Relaxed structures: PbCdSe2

Hydrostatic pressure was applied to PbCdSe2. The atoms and the lattice relaxed at each pressure.

PbCdSe2 (R3m), unstable to distortion according to a learned potential, relaxed in PBEsol (Quantum ESPRESSO):
{"group": "R3m", "cell": {"a": 4.336, "c": 24.248}, "sites": [["Cd", "3a", 0, 0, 0.499], ["Pb", "3a", 0, 0, 0.997], ["Se", "3a", 0, 0, 0.3877], ["Se", "3a", 0, 0, 0.8663]]}

PbCdSe2 (R3m), at 1 GPa, relaxed in PBEsol (Quantum ESPRESSO):
{"group": "R3m", "cell": {"a": 4.291, "c": 24.137}, "sites": [["Cd", "3a", 0, 0, 0.4988], ["Pb", "3a", 0, 0, 0.9964], ["Se", "3a", 0, 0, 0.388], ["Se", "3a", 0, 0, 0.8669]]}

PbCdSe2 (R3m), at 2 GPa, relaxed in PBEsol (Quantum ESPRESSO):
{"group": "R3m", "cell": {"a": 4.246, "c": 24.08}, "sites": [["Cd", "3a", 0, 0, 0.4984], ["Pb", "3a", 0, 0, 0.9959], ["Se", "3a", 0, 0, 0.3883], ["Se", "3a", 0, 0, 0.8674]]}

PbCdSe2 (R3m), at 4 GPa, relaxed in PBEsol (Quantum ESPRESSO):
{"group": "R3m", "cell": {"a": 4.159, "c": 24.043}, "sites": [["Cd", "3a", 0, 0, 0.4976], ["Pb", "3a", 0, 0, 0.9949], ["Se", "3a", 0, 0, 0.3889], ["Se", "3a", 0, 0, 0.8686]]}
